Computed properties of Pd6Au5Zn (Immm)

The starting structure is a calculated one from the Alexandria database (agm006101749).

How was it computed?
Structure relaxed by PBEsol in our DFT code. Relaxed separately: the machine-learned potential PET-OMAD-S.

Computing times, on virtual CPUs of a shared AMD EPYC server
Method | k-points | One run
PBEsol (our DFT code) | 8×8×8 | 2.1 min on 1 CPU
SCAN+rVV10 (VASP) | 8×8×8 | not given
PET-OMAD-S | n/a | under 1 s on 1 CPU
One run is the wall time to compute the 12-atom cell from scratch, at fixed geometry with those k-points, plus any analysis of its bands, orbitals and charges, which differs between methods.

The density of states is a broadened average over interpolated bands, and can be 20% or more from the value at the Fermi level itself. The k-mesh alone can make changes of about 3% in the density of states, so its trend here is hardly resolved.

Where are the atoms?
Orthorhombic, Immm (No. 71), with a = 4.081 Å, b = 7.445 Å, c = 12.205 Å
Zn 2c (0, 0, 1/2)
Pd 4g (0, 0.266, 0), 8l (0, 0.243, 0.3367)
Au 2b (1/2, 0, 0), 4i (0, 0, 0.1624), 4j (0, 1/2, 0.1717)

What is known of its stability?
At 0 K, PBEsol finds no imaginary vibration at the zone centre.

What does the calculation predict?
Method | Formation energy (eV/atom) | Bulk modulus (GPa) | Density of states within 0.4 eV of E_F (states/eV per atom) | Shear modulus (GPa)
PBEsol | −0.168 | 176 | 0.76 | 26
PET-OMAD-S | −0.176 | 174 | n/a | 42

r2SCAN in our DFT code has no result, as it relaxes the crystal to another structure. The hybrid HSE06 in our DFT code has no result, as it relaxes the crystal to another structure.